Computed properties of Cu3BiSe4 (I-42m)

The starting structure is a calculated one from the Alexandria database (agm002146164).

Method
We optimised the atoms and lattice with plane-wave r2SCAN, keeping the symmetry. For comparison we relaxed it with the hybrid HSE06 and PBEsol.

Computing times, on virtual CPUs of a shared Intel Xeon server
Method | k-points | One run
r2SCAN | 8×8×8 | 4.3 min on 1 CPU
PBEsol | 8×8×8 | 3.4 min on 1 CPU
r2SCAN+rVV10 | 8×8×8 | 2.8 min on 1 CPU
HSE06 | 7×7×7 | 2.3 min on 12 CPUs
One run is the wall time to compute the 8-atom cell from scratch, at fixed geometry with those k-points, plus any analysis of its bands, orbitals and charges, which differs between methods.

HSE06 tends to make a metal's bands too wide and its moments too large, so a GGA is often nearer to measurement. The density of states is a broadened average over interpolated bands, and can be 20% or more from the value at the Fermi level itself.

Properties
Property | Method and value
Formation energy (eV/atom) | r2SCAN gives −0.232, HSE06 gives −0.232, PBEsol gives −0.154
Volume per atom (Å³) | r2SCAN gives 23.36, HSE06 gives 23.57, PBEsol gives 22.76
Bulk modulus (GPa) | PBEsol gives 68
Density of states within 0.4 eV of E_F (states/eV per atom) | r2SCAN gives 0.57, HSE06 gives 0.28, PBEsol gives 0.56
Shear modulus (GPa) | PBEsol gives 17
Debye temperature from elasticity (K) | PBEsol gives 189

It has no band gap in r2SCAN, and the states at the Fermi level are mainly Se p and Cu d. It has none in HSE06 either. The machine-learned potential SevenNet-0 disagrees on the Debye temperature from elasticity, giving 131 K.

Stability
At 0 K, r2SCAN finds no imaginary vibration at the zone centre.

Structure
The crystal is tetragonal (I-42m). Its primitive cell in JSON:
{"lattice_angstrom": [[-2.8674, 2.8674, 5.6829], [2.8674, -2.8674, 5.6829], [2.8674, 2.8674, -5.6829]], "species": ["Cu", "Cu", "Cu", "Se", "Se", "Se", "Se", "Bi"], "fractional": [[0.5, 0.5, 0.0], [0.25, 0.75, 0.5], [0.75, 0.25, 0.5], [0.1397, 0.5836, 0.0], [0.4164, 0.4164, 0.556], [0.5836, 0.1397, 0.0], [0.8603, 0.8603, 0.444], [0.0, 0.0, 0.0]]}